Relaxed structures: GaBN2

Hydrostatic pressure was applied to GaBN2. The atoms and the lattice relaxed at each pressure.

GaBN2 (R3m), relaxed in WC (GPAW):
{"group": "R3m", "cell": {"a": 2.91, "c": 14.453}, "sites": [["B", "3a", 0, 0, 0.505], ["Ga", "3a", 0, 0, 0.001], ["N", "3a", 0, 0, 0.1361], ["N", "3a", 0, 0, 0.6078]]}

GaBN2 (R3m), relaxed in MS2 (GPAW):
{"group": "R3m", "cell": {"a": 2.905, "c": 14.469}, "sites": [["B", "3a", 0, 0, 0.505], ["Ga", "3a", 0, 0, 0.0011], ["N", "3a", 0, 0, 0.1362], ["N", "3a", 0, 0, 0.6077]]}

GaBN2 (R3m), relaxed in LDA (CP2K):
{"group": "R3m", "cell": {"a": 2.866, "c": 14.234}, "sites": [["B", "3a", 0, 0, 0.4954], ["Ga", "3a", 0, 0, 0.9993], ["N", "3a", 0, 0, 0.3907], ["N", "3a", 0, 0, 0.8646]]}

GaBN2 (R3m), at 5 GPa, relaxed in r2SCAN (VASP):
{"group": "R3m", "cell": {"a": 2.872, "c": 14.232}, "sites": [["B", "3a", 0, 0, 0.5049], ["Ga", "3a", 0, 0, 0.0006], ["N", "3a", 0, 0, 0.135], ["N", "3a", 0, 0, 0.6095]]}

GaBN2 (R3m), at 5 GPa, relaxed in PBEsol (VASP):
{"group": "R3m", "cell": {"a": 2.86, "c": 14.221}, "sites": [["B", "3a", 0, 0, 0.5045], ["Ga", "3a", 0, 0, 0.0009], ["N", "3a", 0, 0, 0.1353], ["N", "3a", 0, 0, 0.6094]]}

GaBN2 (R3m), at 5 GPa, relaxed in MS2 (GPAW):
{"group": "R3m", "cell": {"a": 2.883, "c": 14.411}, "sites": [["B", "3a", 0, 0, 0.5048], ["Ga", "3a", 0, 0, 0.0014], ["N", "3a", 0, 0, 0.1363], ["N", "3a", 0, 0, 0.6075]]}

GaBN2 (R3m), at 5 GPa, relaxed in LDA (CP2K):
{"group": "R3m", "cell": {"a": 2.845, "c": 14.17}, "sites": [["B", "3a", 0, 0, 0.5044], ["Ga", "3a", 0, 0, 0.001], ["N", "3a", 0, 0, 0.1354], ["N", "3a", 0, 0, 0.6091]]}

GaBN2 (R3m), at 10 GPa, relaxed in r2SCAN (VASP):
{"group": "R3m", "cell": {"a": 2.852, "c": 14.172}, "sites": [["B", "3a", 0, 0, 0.5047], ["Ga", "3a", 0, 0, 0.0009], ["N", "3a", 0, 0, 0.1351], ["N", "3a", 0, 0, 0.6094]]}

GaBN2 (R3m), at 10 GPa, relaxed in PBEsol (VASP):
{"group": "R3m", "cell": {"a": 2.839, "c": 14.159}, "sites": [["B", "3a", 0, 0, 0.4957], ["Ga", "3a", 0, 0, 0.9989], ["N", "3a", 0, 0, 0.3908], ["N", "3a", 0, 0, 0.8647]]}

GaBN2 (R3m), at 10 GPa, relaxed in MS2 (GPAW):
{"group": "R3m", "cell": {"a": 2.862, "c": 14.359}, "sites": [["B", "3a", 0, 0, 0.4954], ["Ga", "3a", 0, 0, 0.9983], ["N", "3a", 0, 0, 0.3927], ["N", "3a", 0, 0, 0.8636]]}

GaBN2 (R3m), at 10 GPa, relaxed in LDA (CP2K):
{"group": "R3m", "cell": {"a": 2.826, "c": 14.112}, "sites": [["B", "3a", 0, 0, 0.4958], ["Ga", "3a", 0, 0, 0.9987], ["N", "3a", 0, 0, 0.391], ["N", "3a", 0, 0, 0.8645]]}

GaBN2 (R3m), at 20 GPa, relaxed in r2SCAN (VASP):
{"group": "R3m", "cell": {"a": 2.816, "c": 14.065}, "sites": [["B", "3a", 0, 0, 0.5044], ["Ga", "3a", 0, 0, 0.0013], ["N", "3a", 0, 0, 0.1352], ["N", "3a", 0, 0, 0.6091]]}

GaBN2 (R3m), at 20 GPa, relaxed in PBEsol (VASP):
{"group": "R3m", "cell": {"a": 2.803, "c": 14.051}, "sites": [["B", "3a", 0, 0, 0.504], ["Ga", "3a", 0, 0, 0.0016], ["N", "3a", 0, 0, 0.1354], ["N", "3a", 0, 0, 0.609]]}

GaBN2 (R3m), at 20 GPa, relaxed in WC (GPAW):
{"group": "R3m", "cell": {"a": 2.829, "c": 14.242}, "sites": [["B", "3a", 0, 0, 0.4958], ["Ga", "3a", 0, 0, 0.9978], ["N", "3a", 0, 0, 0.393], ["N", "3a", 0, 0, 0.8635]]}

GaBN2 (R3m), at 20 GPa, relaxed in MS2 (GPAW):
{"group": "R3m", "cell": {"a": 2.825, "c": 14.266}, "sites": [["B", "3a", 0, 0, 0.5043], ["Ga", "3a", 0, 0, 0.0023], ["N", "3a", 0, 0, 0.1365], ["N", "3a", 0, 0, 0.6069]]}

GaBN2 (R3m), at 20 GPa, relaxed in LDA (CP2K):
{"group": "R3m", "cell": {"a": 2.791, "c": 14.008}, "sites": [["B", "3a", 0, 0, 0.5039], ["Ga", "3a", 0, 0, 0.0018], ["N", "3a", 0, 0, 0.1356], ["N", "3a", 0, 0, 0.6087]]}
